Orthorhombic NbMoIrAg from first principles

This crystal was modelled from WMoIrAg (Pmm2; itself made from WIr by substitution) by replacing W by Nb.

LDA: plane-wave DFT (VASP), gave the structure
PET-OMat-S: machine-learned potential, relaxed for itself

Computing times, on virtual CPUs of a shared server
Method | k-points | One run
LDA (VASP) | 14×9×8 | not given
rSCAN (GPAW) | 14×9×8 | 88 s on 8 CPUs
PET-OMat-S | n/a | under 1 s on 1 CPU
One run is the wall time to compute the 4-atom cell from scratch, at fixed geometry with those k-points, plus any analysis of its bands, orbitals and charges, which differs between methods.

The density of states is a broadened average over interpolated bands, and can be 20% or more from the value at the Fermi level itself. The Fermi velocity is from interpolated bands, which at times puts it 10 to 20% too low.

The crystal is orthorhombic (Pmm2). Its primitive cell in POSCAR format:
NbMoIrAg
1.0
2.7673 0 0
0 0 -4.5004
0 4.9119 0
Mo Ag Nb Ir
1 1 1 1
Direct
0 0 0.1698
0.5 0.5 0.3331
0 0.5 0.8323
0.5 0 0.6648

Property | LDA | PET-OMat-S
Formation energy (eV/atom) | −0.003 | 0.060
Volume per atom (Å³) | 15.29 | 16.16
Density of states at E_F (states/eV per atom) | 0.76 | n/a
Highest phonon at Γ (cm⁻¹) | n/a | 235
Mean Fermi velocity (10⁵ m/s) | 3.7 | n/a

It has no band gap in LDA, and the states at the Fermi level are mainly Mo d and Nb d. With 19×12×11 k-points in place of 14×9×8, LDA gives a mean Fermi velocity of 4.0 × 10⁵ m/s.

At 0 K, local-orbital PBE in the program CP2K finds no imaginary vibration at the zone centre, though PET-OMat-S finds it unstable against strain.